Monoclinic Y3AlHf2N4 from first principles

Y3AlHf2N4 was built from Sc2HfN2 (R-3m) by replacing Sc by Al, then replacing 75% of the Al by Y in an ordered pattern.

The geometry is from r2SCAN+D3(BJ) (500 eV cutoff) under symmetry constraints. Values from the hybrid HSE06+D3(BJ) and rVV10 follow a separate relaxation.

Computing times, on virtual CPUs of a shared AMD EPYC server
Method | k-points | One run
r2SCAN+D3(BJ) | 10×6×10 | 4.9 min on 1 CPU
rVV10 | 10×6×10 | 3.2 min on 1 CPU
HSEsol | 10×6×10 | 3.4 min on 16 CPUs
HSE06+D3(BJ) | 10×6×10 | 1.9 min on 16 CPUs
One run is the wall time to compute the 10-atom cell from scratch, at fixed geometry with those k-points, plus any analysis of its bands, orbitals and charges, which differs between methods.

HSE06+D3(BJ): In tests on layered crystals, this functional made a layer's own lattice about 1% too small, and put the layers about 3% too close. HSE06+D3(BJ) tends to make a metal's bands too wide and its moments too large, so a GGA is often nearer to measurement. The density of states is a broadened average over interpolated bands, and can be 20% or more from the value at the Fermi level itself.

Formation energy (eV/atom): r2SCAN+D3(BJ) gives −1.417, HSE06+D3(BJ) gives −1.398, rVV10 gives −1.256
Volume per atom (Å³): r2SCAN+D3(BJ) gives 15.33, HSE06+D3(BJ) gives 14.86, rVV10 gives 15.89
Bulk modulus (GPa): rVV10 gives 118
Density of states within 0.4 eV of E_F (states/eV per atom): r2SCAN+D3(BJ) gives 0.41, HSE06+D3(BJ) gives 0.31, rVV10 gives 0.45
Shear modulus (GPa): rVV10 gives 53
Debye temperature from elasticity (K): rVV10 gives 354

It has no band gap in r2SCAN+D3(BJ). It has none in HSEsol or HSE06+D3(BJ) either.

At 0 K, r2SCAN+D3(BJ) finds no imaginary vibration at the zone centre. Its r2SCAN+D3(BJ) energy of mixing from Al2HfN2 and Y2HfN2 in the R-3m structure is +24 meV/atom.

Monoclinic, Cm (No. 8), with a = 16.865 Å, b = 3.240 Å, c = 5.701 Å, β = 100.1°
N 2a (0.4310, 0, 0.782), 2a (0.9157, 0, 0.270), 2a (0.0734, 0, 0.688), 2a (0.5710, 0, 0.192)
Y 2a (0.6707, 0, 0.908), 2a (0.1593, 0, 0.398), 2a (0.8388, 0, 0.633)
Al 2a (0.3368, 0, 0.158)
Hf 2a (0.0043, 0, 0.983), 2a (0.4991, 0, 0.488)